Relaxed structures: ZrNbCoSi2

In ZrNbCoSi2, one Co atom in 5 was replaced by Al or Fe. All runs used one cell of 25 atoms, in which the atoms and the lattice relaxed.

Al substituting for Co in ZrNbCoSi2 (I-4m2), 1 in 5, spin-polarized, relaxed in r2SCAN (VASP):
{"group": "I-4", "cell": {"a": 8.484, "c": 11.151}, "sites": [["Al", "2c", 0, 0.5, 0.25], ["Co", "8g", 0.0997, 0.801, 0.7535], ["Nb", "2d", 0, 0.5, 0.75], ["Nb", "8g", 0.0985, 0.7958, 0.2474], ["Si", "4e", 0, 0, 0.1043], ["Si", "8g", 0.0992, 0.2956, 0.6082], ["Si", "8g", 0.1013, 0.2923, 0.4011], ["Zr", "2b", 0, 0, 0.5], ["Zr", "8g", 0.0994, 0.3038, 0.9961]]}

Al substituting for Co in ZrNbCoSi2 (I-4m2), 1 in 5, spin-polarized, relaxed in PBEsol (VASP):
{"group": "I-4", "cell": {"a": 8.419, "c": 11.076}, "sites": [["Al", "2c", 0, 0.5, 0.25], ["Co", "8g", 0.0993, 0.7999, 0.7576], ["Nb", "2d", 0, 0.5, 0.75], ["Nb", "8g", 0.0986, 0.7961, 0.2473], ["Si", "4e", 0, 0, 0.1047], ["Si", "8g", 0.0977, 0.2949, 0.6083], ["Si", "8g", 0.1025, 0.2889, 0.3999], ["Zr", "2b", 0, 0, 0.5], ["Zr", "8g", 0.0991, 0.3018, 0.9945]]}

Fe substituting for Co in ZrNbCoSi2 (I-4m2), 1 in 5, spin-polarized, relaxed in r2SCAN (VASP):
{"group": "I-4", "cell": {"a": 8.526, "c": 10.989}, "sites": [["Co", "8g", 0.1023, 0.8002, 0.7506], ["Fe", "2c", 0, 0.5, 0.25], ["Nb", "2d", 0, 0.5, 0.75], ["Nb", "8g", 0.1007, 0.8015, 0.2496], ["Si", "4e", 0, 0, 0.1048], ["Si", "8g", 0.0993, 0.2996, 0.6054], ["Si", "8g", 0.1001, 0.2986, 0.3952], ["Zr", "2b", 0, 0, 0.5], ["Zr", "8g", 0.1, 0.3006, 0.9998]]}

Fe substituting for Co in ZrNbCoSi2 (I-4m2), 1 in 5, spin-polarized, relaxed in PBEsol (VASP):
{"group": "I-4", "cell": {"a": 8.446, "c": 10.908}, "sites": [["Co", "8g", 0.0995, 0.7996, 0.7504], ["Fe", "2c", 0, 0.5, 0.25], ["Nb", "2d", 0, 0.5, 0.75], ["Nb", "8g", 0.0996, 0.7984, 0.2495], ["Si", "4e", 0, 0, 0.1057], ["Si", "8g", 0.1003, 0.2991, 0.6064], ["Si", "8g", 0.1004, 0.2984, 0.3955], ["Zr", "2b", 0, 0, 0.5], ["Zr", "8g", 0.0997, 0.3008, 0.9997]]}
